Relaxed structures: Ru2GeSi

A uniaxial stress strained Ru2GeSi along [010]. Positive strain is tensile. The atoms and the rest of the lattice relaxed, so that the only stress is the imposed one.

Ru2GeSi (P21), -0.75% uniaxial strain along [010], relaxed in PBE (VASP):
{"group": "P2_1", "cell": {"a": 4.82, "b": 4.781, "c": 4.839, "beta": 91.03}, "sites": [["Ge", "2a", 0.165, 0.0905, 0.0889], ["Ru", "2a", 0.1317, 0.8766, 0.6178], ["Ru", "2a", 0.3729, 0.6205, 0.1277], ["Si", "2a", 0.337, 0.4124, 0.5822]]}

Ru2GeSi (P21), -1.5% uniaxial strain along [010], relaxed in PBE (VASP):
{"group": "P2_1", "cell": {"a": 4.834, "b": 4.745, "c": 4.852, "beta": 91.0}, "sites": [["Ge", "2a", 0.1659, 0.0918, 0.0888], ["Ru", "2a", 0.1326, 0.8773, 0.6186], ["Ru", "2a", 0.3722, 0.62, 0.1284], ["Si", "2a", 0.336, 0.4109, 0.582]]}

Ru2GeSi (P21), -2.25% uniaxial strain along [010], relaxed in PBE (VASP):
{"group": "P2_1", "cell": {"a": 4.85, "b": 4.708, "c": 4.864, "beta": 90.96}, "sites": [["Ge", "2a", 0.1667, 0.0929, 0.0888], ["Ru", "2a", 0.1333, 0.8781, 0.6194], ["Ru", "2a", 0.3717, 0.6194, 0.1291], ["Si", "2a", 0.3351, 0.4096, 0.5818]]}

Ru2GeSi (P21), -2.25% uniaxial strain along [010], other dimensions held, relaxed in PBE (VASP):
{"group": "P2_1", "cell": {"a": 4.807, "b": 4.708, "c": 4.826, "beta": 91.06}, "sites": [["Ge", "2a", 0.1652, 0.0926, 0.0894], ["Ru", "2a", 0.1345, 0.879, 0.6173], ["Ru", "2a", 0.3705, 0.6184, 0.1266], ["Si", "2a", 0.3368, 0.4101, 0.5825]]}
